Relaxed structures: SnSi3

A uniaxial stress strained SnSi3 along [0001]. Positive strain is tensile. The atoms and the rest of the lattice relaxed, so that the only stress is the imposed one.

SnSi3 (P-3m1), relaxed in r2SCAN (VASP):
{"group": "P-3m1", "cell": {"a": 4.025, "c": 13.377}, "sites": [["Si", "2d", "1/3", "2/3", 0.0267], ["Si", "2d", "1/3", "2/3", 0.5276], ["Si", "2d", "1/3", "2/3", 0.704], ["Sn", "2d", "1/3", "2/3", 0.2218]]}

SnSi3 (P-3m1), relaxed in MS0 (VASP):
{"group": "P-3m1", "cell": {"a": 4.026, "c": 13.38}, "sites": [["Si", "2d", "1/3", "2/3", 0.0268], ["Si", "2d", "1/3", "2/3", 0.5275], ["Si", "2d", "1/3", "2/3", 0.7038], ["Sn", "2d", "1/3", "2/3", 0.2223]]}

SnSi3 (P-3m1), +1.5% uniaxial strain along [0001], relaxed in r2SCAN (VASP):
{"group": "P-3m1", "cell": {"a": 4.017, "c": 13.578}, "sites": [["Si", "2d", "1/3", "2/3", 0.0273], ["Si", "2d", "1/3", "2/3", 0.528], ["Si", "2d", "1/3", "2/3", 0.7033], ["Sn", "2d", "1/3", "2/3", 0.2216]]}

SnSi3 (P-3m1), +1.5% uniaxial strain along [0001], relaxed in PBEsol (VASP):
{"group": "P-3m1", "cell": {"a": 4.005, "c": 13.537}, "sites": [["Si", "2d", "1/3", "2/3", 0.0271], ["Si", "2d", "1/3", "2/3", 0.5277], ["Si", "2d", "1/3", "2/3", 0.7031], ["Sn", "2d", "1/3", "2/3", 0.221]]}

SnSi3 (P-3m1), +1.5% uniaxial strain along [0001], relaxed in MS0 (VASP):
{"group": "P-3m1", "cell": {"a": 4.017, "c": 13.581}, "sites": [["Si", "2d", "1/3", "2/3", 0.0272], ["Si", "2d", "1/3", "2/3", 0.528], ["Si", "2d", "1/3", "2/3", 0.7031], ["Sn", "2d", "1/3", "2/3", 0.2218]]}

SnSi3 (P-3m1), +3% uniaxial strain along [0001], relaxed in r2SCAN (VASP):
{"group": "P-3m1", "cell": {"a": 4.009, "c": 13.778}, "sites": [["Si", "2d", "1/3", "2/3", 0.0277], ["Si", "2d", "1/3", "2/3", 0.5283], ["Si", "2d", "1/3", "2/3", 0.7026], ["Sn", "2d", "1/3", "2/3", 0.2215]]}

SnSi3 (P-3m1), +3% uniaxial strain along [0001], relaxed in PBEsol (VASP):
{"group": "P-3m1", "cell": {"a": 3.994, "c": 13.737}, "sites": [["Si", "2d", "1/3", "2/3", 0.0276], ["Si", "2d", "1/3", "2/3", 0.5281], ["Si", "2d", "1/3", "2/3", 0.7021], ["Sn", "2d", "1/3", "2/3", 0.2208]]}

SnSi3 (P-3m1), +3% uniaxial strain along [0001], relaxed in MS0 (VASP):
{"group": "P-3m1", "cell": {"a": 4.008, "c": 13.781}, "sites": [["Si", "2d", "1/3", "2/3", 0.0277], ["Si", "2d", "1/3", "2/3", 0.5282], ["Si", "2d", "1/3", "2/3", 0.702], ["Sn", "2d", "1/3", "2/3", 0.222]]}

SnSi3 (P-3m1), +4.5% uniaxial strain along [0001], relaxed in r2SCAN (VASP):
{"group": "P-3m1", "cell": {"a": 4.001, "c": 13.979}, "sites": [["Si", "2d", "1/3", "2/3", 0.0281], ["Si", "2d", "1/3", "2/3", 0.5286], ["Si", "2d", "1/3", "2/3", 0.7019], ["Sn", "2d", "1/3", "2/3", 0.2214]]}

SnSi3 (P-3m1), +4.5% uniaxial strain along [0001], relaxed in PBEsol (VASP):
{"group": "P-3m1", "cell": {"a": 3.985, "c": 13.937}, "sites": [["Si", "2d", "1/3", "2/3", 0.028], ["Si", "2d", "1/3", "2/3", 0.5284], ["Si", "2d", "1/3", "2/3", 0.7014], ["Sn", "2d", "1/3", "2/3", 0.2207]]}

SnSi3 (P-3m1), +4.5% uniaxial strain along [0001], relaxed in MS0 (VASP):
{"group": "P-3m1", "cell": {"a": 4.001, "c": 13.982}, "sites": [["Si", "2d", "1/3", "2/3", 0.0278], ["Si", "2d", "1/3", "2/3", 0.5285], ["Si", "2d", "1/3", "2/3", 0.702], ["Sn", "2d", "1/3", "2/3", 0.2212]]}

SnSi3 (P-3m1), +4.5% uniaxial strain along [0001], other dimensions held, relaxed in r2SCAN (VASP):
{"group": "P-3m1", "cell": {"a": 4.025, "c": 13.979}, "sites": [["Si", "2d", "1/3", "2/3", 0.028], ["Si", "2d", "1/3", "2/3", 0.5286], ["Si", "2d", "1/3", "2/3", 0.7023], ["Sn", "2d", "1/3", "2/3", 0.2219]]}

SnSi3 (P-3m1), +4.5% uniaxial strain along [0001], other dimensions held, relaxed in PBEsol (VASP):
{"group": "P-3m1", "cell": {"a": 4.015, "c": 13.937}, "sites": [["Si", "2d", "1/3", "2/3", 0.0279], ["Si", "2d", "1/3", "2/3", 0.5283], ["Si", "2d", "1/3", "2/3", 0.7017], ["Sn", "2d", "1/3", "2/3", 0.2212]]}

SnSi3 (P-3m1), +4.5% uniaxial strain along [0001], other dimensions held, relaxed in MS0 (VASP):
{"group": "P-3m1", "cell": {"a": 4.026, "c": 13.982}, "sites": [["Si", "2d", "1/3", "2/3", 0.0277], ["Si", "2d", "1/3", "2/3", 0.5285], ["Si", "2d", "1/3", "2/3", 0.7023], ["Sn", "2d", "1/3", "2/3", 0.2215]]}
